Monoclinic Si4Se5O from first principles

Si4Se5O was modelled from Sn4Se5S (C2/m) by replacing Sn by Si, then replacing S by O.

How was it computed?
The geometry is from PBEsol (GPAW, 800 eV cutoff) under symmetry constraints. Single-point runs followed with the hybrid HSE06 (VASP).

Computing times, on virtual CPUs of a shared Intel Xeon server
Method | k-points | One run
PBEsol (GPAW) | 9×5×9 | 7 min on 8 CPUs
MS-B86bl (VASP) | 9×5×9 | not given
HSE06 (VASP) | 10×6×10 | not given
One run is the wall time to compute the 10-atom cell from scratch, at fixed geometry with those k-points, plus any analysis of its bands, orbitals and charges, which differs between methods. HSE06 (VASP) takes its exact exchange from every second k-point along each axis.

A machine-learned potential finds that this structure, once disturbed, distorts and gains at least 349 meV per atom. HSE06 tends to make a metal's bands too wide and its moments too large, so a GGA is often nearer to measurement. The density of states is a broadened average over interpolated bands, and can be 20% or more from the value at the Fermi level itself.

Where are the atoms?
The crystal is monoclinic (C2/m). Its primitive cell in extended XYZ format, in Å:
10
Lattice="0 3.3858 0 -1.5319 0 6.5858 8.479 -1.6929 0.0724" pbc="T T T"
O -0.766 0 3.293
Se 0 0 0
Se 4.492 0 4.565
Se 2.455 1.693 2.093
Se 5.629 0 1.287
Se 1.318 1.693 5.371
Si 2.179 0 3.879
Si 4.768 1.693 2.78
Si 7.985 0 1.987
Si -1.038 1.693 4.671

What does the calculation predict?
Formation energy (eV/atom): PBEsol gives −0.242
Volume per atom (Å³): PBEsol gives 18.94
Density of states at E_F (states/eV per atom): PBEsol gives 0.33, HSE06 gives 0.25

It has no band gap in PBEsol, and the states at the Fermi level are mainly Se p and Si s. It has none in HSE06 either. r2SCAN in the program VASP has no result, as its relaxation didn't settle in 14 steps. The machine-learned potential SevenNet-0 has no result, as it relaxes the crystal to another structure.